Monoclinic Mg3Cu5O8 from first principles

Mg3Cu5O8 was derived from Mg3Zn5O8 (Pm; itself made from ZnO by substitution) by replacing Zn by Cu.

Structure relaxed by LDA in the program VASP. Relaxed separately: the machine-learned potential SevenNet-0.

Computing times, on virtual CPUs of a shared server
Method | k-points | One run
LDA (VASP) | 5×9×3 | 3.5 min on 4 CPUs
SevenNet-0 | n/a | under 1 s on 1 CPU
One run is the wall time to compute the 16-atom cell from scratch, at fixed geometry with those k-points, plus any analysis of its bands, orbitals and charges, which differs between methods.

The density of states is a broadened average over interpolated bands, and can be 20% or more from the value at the Fermi level itself.

The crystal is monoclinic, Pm (No. 6), with a = 5.461 Å, b = 3.159 Å, c = 10.232 Å, β = 90.0°. Its sites are O 1b (0.165, 1/2, 0.4400), 1a (0.336, 0, 0.1972), 1b (0.170, 1/2, 0.9382), 1a (0.334, 0, 0.6897), 1a (0.668, 0, 0.4373), 1b (0.836, 1/2, 0.1888), 1a (0.664, 0, 0.9398), 1b (0.832, 1/2, 0.6895); Mg 1a (0.327, 0, 0.0049), 1b (0.166, 1/2, 0.7474), 1a (0.668, 0, 0.7473); Cu 1b (0.165, 1/2, 0.2522), 1a (0.335, 0, 0.4998), 1a (0.675, 0, 0.2502), 1b (0.828, 1/2, 0.9980), 1b (0.832, 1/2, 0.5008).

At 0 K, SevenNet-0 finds no imaginary vibration in a supercell of 32 atoms.

Formation energy (eV/atom): LDA gives −1.508, SevenNet-0 gives −1.261
Volume per atom (Å³): LDA gives 11.03, SevenNet-0 gives 11.88
Bulk modulus (GPa): SevenNet-0 gives 114
Density of states within 0.4 eV of E_F (states/eV per atom): LDA gives 0.77

It has no band gap in LDA, and the states at the Fermi level are mainly Cu d and O p. Local-orbital PBE+D3(BJ) in the program CP2K has no result, as it failed a test of convergence.